Crystal record: ReWMo2P4I4 (Pm)

ReWMo2P4I4 was derived from WMoP2I2 (Pm; itself made from WTe2 by substitution) by replacing 50% of the W by Re in an ordered pattern.

r2SCAN+D3(BJ): meta-GGA DFT (VASP), gave the structure
rev-vdW-DF2: plane-wave DFT (Quantum ESPRESSO), relaxed for itself
optB86b-vdW: plane-wave DFT (VASP), relaxed for itself

Computing times, on virtual CPUs of a shared Intel Xeon server
Method | k-points | One run
r2SCAN+D3(BJ) (VASP) | 5×9×3 | not given
r2SCAN+D3(BJ) (GPAW) | 5×9×3 | 4.5 min on 8 CPUs
rev-vdW-DF2 (Quantum ESPRESSO) | 5×9×3 | not given
optB86b-vdW (VASP) | 5×9×3 | not given
r2SCAN (VASP) | 5×9×3 | not given
One run is the wall time to compute the 12-atom cell from scratch, at fixed geometry with those k-points, plus any analysis of its bands, orbitals and charges, which differs between methods.

A machine-learned potential finds that this structure, once disturbed, distorts and gains at least 18 meV per atom. The formation energy's elemental references include the I2 molecule and orthorhombic P. The density of states is a broadened average over interpolated bands, and can be 20% or more from the value at the Fermi level itself.

The crystal is monoclinic (Pm). Its primitive cell in extended XYZ format, in Å:
12
Lattice="6.1683 0 -0.0216 0 3.4422 0 -0.0403 0 12.6373" pbc="T T T"
P 5.026 1.721 11.797
P 1.043 0 5.561
P 4.169 0 0.992
P 1.958 1.721 7.302
Mo 0.306 0 0.164
Mo 3.346 0 6.333
I 4.233 1.721 4.32
I 1.902 0 10.619
I 4.989 0 8.484
I 1.156 1.721 2.192
Re 5.898 1.721 6.426
W 2.778 1.721 0.013

Property | r2SCAN+D3(BJ) | rev-vdW-DF2 | optB86b-vdW
Formation energy (eV/atom) | −0.019 | −0.052 | −0.067
Volume per atom (Å³) | 22.36 | 22.12 | 21.99
Density of states within 0.4 eV of E_F (states/eV per atom) | 0.51 | 0.57 | 0.56

It has no band gap in r2SCAN+D3(BJ).